Crystal record: SbVN2Cl2 (R3m)

The starting structure is that of HfNCl (R-3m), with Hf replaced by equal parts of Sb and V in one ordered arrangement.

We optimised the atoms and lattice with plane-wave PBE+D3(BJ) in VASP, keeping the symmetry.

Computing times, on virtual CPUs of a shared server
Method | k-points | One run
PBE+D3(BJ) (VASP) | 12×12×12 | 2.6 min on 8 CPUs
One run is the wall time to compute the 6-atom cell from scratch, at fixed geometry with those k-points, plus any analysis of its bands, orbitals and charges, which differs between methods.

The density of states is a broadened average over interpolated bands, and can be 20% or more from the value at the Fermi level itself. Bulk SbVN2Cl2 was computed with parallel spins. At its relaxed geometry under PBE+D3(BJ), one antiparallel start ends within 15 meV per magnetic atom, so the true order is left open. The k-mesh alone can make changes of about 3% in the density of states, so its trend here is hardly resolved.

Method | Formation energy (eV/atom) | Spin moment per atom (μB) | Volume per atom (Å³) | Density of states at E_F (states/eV per atom)
PBE+D3(BJ) | −0.405 | 0.05 | 16.23 | 0.40

It has no band gap in PBE+D3(BJ), and the states at the Fermi level are mainly V d.

The crystal is trigonal (R3m). Its primitive cell in fractional coordinates:
a, b, c = 3.494, 3.494, 9.43 Å; α, β, γ = 100.68°, 90°, 60°
N 0.8113 0.3773 0.566
N 0.2011 0.5979 0.3968
Cl 0.6072 0.7857 0.1785
Cl 0.3808 0.2384 0.8576
V 0.881 0.238 0.3569
Sb 0.1186 0.7628 0.6441